Relaxed structures: SnSi5Ge6

A uniaxial stress strained SnSi5Ge6 along [010]. Positive strain is tensile. Indices refer to the conventional cell of the ordered crystal (Cm). On the cubic axes of the simpler crystal in which Si and Sn aren't told apart, [010] is of the type <110>. The atoms and the rest of the lattice relaxed, so that the only stress is the imposed one.

SnSi5Ge6 (Cm), -0.5% uniaxial strain along [010], relaxed in PBEsol (GPAW):
{"group": "Cm", "cell": {"a": 13.235, "b": 3.97, "c": 11.319, "beta": 115.27}, "sites": [["Ge", "2a", 0.0015, 0.5, 0.3742], ["Ge", "2a", 0.1651, 0, 0.6902], ["Ge", "2a", 0.1682, 0, 0.21], ["Ge", "2a", 0.3361, 0.5, 0.5394], ["Ge", "2a", 0.3413, 0.5, 0.057], ["Ge", "2a", 0.4875, 0, 0.8778], ["Si", "2a", 0.1677, 0.5, 0.3337], ["Si", "2a", 0.3335, 0, 0.6616], ["Si", "2a", 0.3356, 0, 0.1734], ["Si", "2a", 0.4984, 0.5, 0.4931], ["Si", "2a", 0.4992, 0.5, 0.0056], ["Sn", "2a", 0.1659, 0.5, 0.8339]]}

SnSi5Ge6 (Cm), +0.5% uniaxial strain along [010], relaxed in PBEsol (GPAW):
{"group": "Cm", "cell": {"a": 13.221, "b": 4.01, "c": 11.276, "beta": 115.2}, "sites": [["Ge", "2a", 0.0015, 0.5, 0.3745], ["Ge", "2a", 0.1651, 0, 0.6905], ["Ge", "2a", 0.1682, 0, 0.2103], ["Ge", "2a", 0.3361, 0.5, 0.5397], ["Ge", "2a", 0.3413, 0.5, 0.0574], ["Ge", "2a", 0.4875, 0, 0.8782], ["Si", "2a", 0.1677, 0.5, 0.3334], ["Si", "2a", 0.3336, 0, 0.6613], ["Si", "2a", 0.3356, 0, 0.1731], ["Si", "2a", 0.4984, 0.5, 0.4927], ["Si", "2a", 0.4991, 0.5, 0.0054], ["Sn", "2a", 0.1659, 0.5, 0.8334]]}

SnSi5Ge6 (Cm), +1% uniaxial strain along [010], relaxed in PBEsol (GPAW):
{"group": "Cm", "cell": {"a": 13.215, "b": 4.03, "c": 11.254, "beta": 115.16}, "sites": [["Ge", "2a", 0.0015, 0.5, 0.3747], ["Ge", "2a", 0.1651, 0, 0.6907], ["Ge", "2a", 0.1682, 0, 0.2105], ["Ge", "2a", 0.3361, 0.5, 0.5399], ["Ge", "2a", 0.3413, 0.5, 0.0576], ["Ge", "2a", 0.4876, 0, 0.8784], ["Si", "2a", 0.1676, 0.5, 0.3333], ["Si", "2a", 0.3336, 0, 0.6612], ["Si", "2a", 0.3356, 0, 0.173], ["Si", "2a", 0.4984, 0.5, 0.4925], ["Si", "2a", 0.4991, 0.5, 0.0052], ["Sn", "2a", 0.1659, 0.5, 0.8332]]}

SnSi5Ge6 (Cm), +1% uniaxial strain along [010], other dimensions held, relaxed in PBEsol (GPAW):
{"group": "Cm", "cell": {"a": 13.228, "b": 4.03, "c": 11.297, "beta": 115.24}, "sites": [["Ge", "2a", 0.0015, 0.5, 0.3747], ["Ge", "2a", 0.1651, 0, 0.6907], ["Ge", "2a", 0.1682, 0, 0.2105], ["Ge", "2a", 0.3361, 0.5, 0.5399], ["Ge", "2a", 0.3412, 0.5, 0.0575], ["Ge", "2a", 0.4876, 0, 0.8783], ["Si", "2a", 0.1676, 0.5, 0.3333], ["Si", "2a", 0.3336, 0, 0.6612], ["Si", "2a", 0.3356, 0, 0.173], ["Si", "2a", 0.4984, 0.5, 0.4925], ["Si", "2a", 0.4991, 0.5, 0.0052], ["Sn", "2a", 0.1659, 0.5, 0.8331]]}
